Relaxed structures: K4NiPdS4

Biaxial strain was applied to K4NiPdS4 in the (001) plane. Positive strain is tensile. Indices refer to the conventional cell of the ordered crystal (C2/m). The atoms and the rest of the lattice relaxed, so that the only stress is the imposed one.

K4NiPdS4 (C2/m), -1.2% biaxial strain in the (001) plane, relaxed in HSE06 (VASP):
{"group": "C2/m", "cell": {"a": 9.94, "b": 7.056, "c": 7.044, "beta": 109.4}, "sites": [["K", "4i", 0.1867, 0.5, 0.5919], ["K", "4i", 0.1932, 0.5, 0.0918], ["Ni", "2a", 0, 0, 0], ["Pd", "2c", 0, 0, 0.5], ["S", "8j", 0.0028, 0.2111, 0.2401]]}

K4NiPdS4 (C2/m), -1.2% biaxial strain in the (001) plane, relaxed in PBEsol (GPAW):
{"group": "C2/m", "cell": {"a": 9.845, "b": 6.881, "c": 7.037, "beta": 109.61}, "sites": [["K", "4i", 0.1873, 0.5, 0.0927], ["K", "4i", 0.1952, 0.5, 0.5919], ["Ni", "2c", 0, 0, 0.5], ["Pd", "2a", 0, 0, 0], ["S", "8j", 0.0038, 0.2123, 0.7386]]}

K4NiPdS4 (C2/m), -1.2% biaxial strain in the (001) plane, relaxed in r2SCAN (VASP):
{"group": "C2/m", "cell": {"a": 9.89, "b": 7.012, "c": 7.058, "beta": 109.53}, "sites": [["K", "4i", 0.1869, 0.5, 0.5922], ["K", "4i", 0.1948, 0.5, 0.0915], ["Ni", "2a", 0, 0, 0], ["Pd", "2c", 0, 0, 0.5], ["S", "8j", 0.0037, 0.2123, 0.2393]]}

K4NiPdS4 (C2/m), -2.4% biaxial strain in the (001) plane, relaxed in HSE06 (VASP):
{"group": "C2/m", "cell": {"a": 9.82, "b": 6.97, "c": 7.062, "beta": 108.43}, "sites": [["K", "4i", 0.1864, 0.5, 0.5894], ["K", "4i", 0.1936, 0.5, 0.0888], ["Ni", "2a", 0, 0, 0], ["Pd", "2c", 0, 0, 0.5], ["S", "8j", 0.003, 0.2125, 0.2401]]}

K4NiPdS4 (C2/m), -2.4% biaxial strain in the (001) plane, relaxed in PBEsol (GPAW):
{"group": "C2/m", "cell": {"a": 9.726, "b": 6.797, "c": 7.059, "beta": 108.66}, "sites": [["K", "4i", 0.1868, 0.5, 0.0901], ["K", "4i", 0.1955, 0.5, 0.5887], ["Ni", "2c", 0, 0, 0.5], ["Pd", "2a", 0, 0, 0], ["S", "8j", 0.004, 0.2137, 0.7386]]}

K4NiPdS4 (C2/m), -2.4% biaxial strain in the (001) plane, relaxed in r2SCAN (VASP):
{"group": "C2/m", "cell": {"a": 9.77, "b": 6.927, "c": 7.078, "beta": 108.57}, "sites": [["K", "4i", 0.1865, 0.5, 0.5894], ["K", "4i", 0.1952, 0.5, 0.0882], ["Ni", "2a", 0, 0, 0], ["Pd", "2c", 0, 0, 0.5], ["S", "8j", 0.004, 0.2136, 0.2393]]}

K4NiPdS4 (C2/m), -3.6% biaxial strain in the (001) plane, relaxed in HSE06 (VASP):
{"group": "C2/m", "cell": {"a": 9.7, "b": 6.884, "c": 7.081, "beta": 107.45}, "sites": [["K", "4i", 0.1861, 0.5, 0.0865], ["K", "4i", 0.194, 0.5, 0.5854], ["Ni", "2c", 0, 0, 0.5], ["Pd", "2a", 0, 0, 0], ["S", "8j", 0.0033, 0.2139, 0.7401]]}

K4NiPdS4 (C2/m), -3.6% biaxial strain in the (001) plane, relaxed in PBEsol (GPAW):
{"group": "C2/m", "cell": {"a": 9.607, "b": 6.714, "c": 7.083, "beta": 107.68}, "sites": [["K", "4i", 0.1864, 0.5, 0.5866], ["K", "4i", 0.1957, 0.5, 0.0847], ["Ni", "2a", 0, 0, 0], ["Pd", "2c", 0, 0, 0.5], ["S", "8j", 0.0043, 0.215, 0.2386]]}

K4NiPdS4 (C2/m), -3.6% biaxial strain in the (001) plane, relaxed in r2SCAN (VASP):
{"group": "C2/m", "cell": {"a": 9.651, "b": 6.842, "c": 7.101, "beta": 107.6}, "sites": [["K", "4i", 0.1861, 0.5, 0.0865], ["K", "4i", 0.1956, 0.5, 0.5846], ["Ni", "2c", 0, 0, 0.5], ["Pd", "2a", 0, 0, 0], ["S", "8j", 0.0043, 0.215, 0.7393]]}

K4NiPdS4 (C2/m), -3.6% biaxial strain in the (001) plane, other dimensions held, relaxed in HSE06 (VASP):
{"group": "C2/m", "cell": {"a": 9.699, "b": 6.884, "c": 6.998, "beta": 109.7}, "sites": [["K", "4i", 0.1863, 0.5, 0.0916], ["K", "4i", 0.1942, 0.5, 0.5909], ["Ni", "2c", 0, 0, 0.5], ["Pd", "2a", 0, 0, 0], ["S", "8j", 0.0036, 0.215, 0.7402]]}

K4NiPdS4 (C2/m), -3.6% biaxial strain in the (001) plane, other dimensions held, relaxed in PBEsol (GPAW):
{"group": "C2/m", "cell": {"a": 9.607, "b": 6.714, "c": 6.987, "beta": 109.88}, "sites": [["K", "4i", 0.1865, 0.5, 0.5923], ["K", "4i", 0.1963, 0.5, 0.0907], ["Ni", "2a", 0, 0, 0], ["Pd", "2c", 0, 0, 0.5], ["S", "8j", 0.0048, 0.2165, 0.239]]}

K4NiPdS4 (C2/m), -3.6% biaxial strain in the (001) plane, other dimensions held, relaxed in r2SCAN (VASP):
{"group": "C2/m", "cell": {"a": 9.65, "b": 6.842, "c": 7.009, "beta": 109.82}, "sites": [["K", "4i", 0.1862, 0.5, 0.5919], ["K", "4i", 0.1958, 0.5, 0.0903], ["Ni", "2a", 0, 0, 0], ["Pd", "2c", 0, 0, 0.5], ["S", "8j", 0.0047, 0.2161, 0.2396]]}
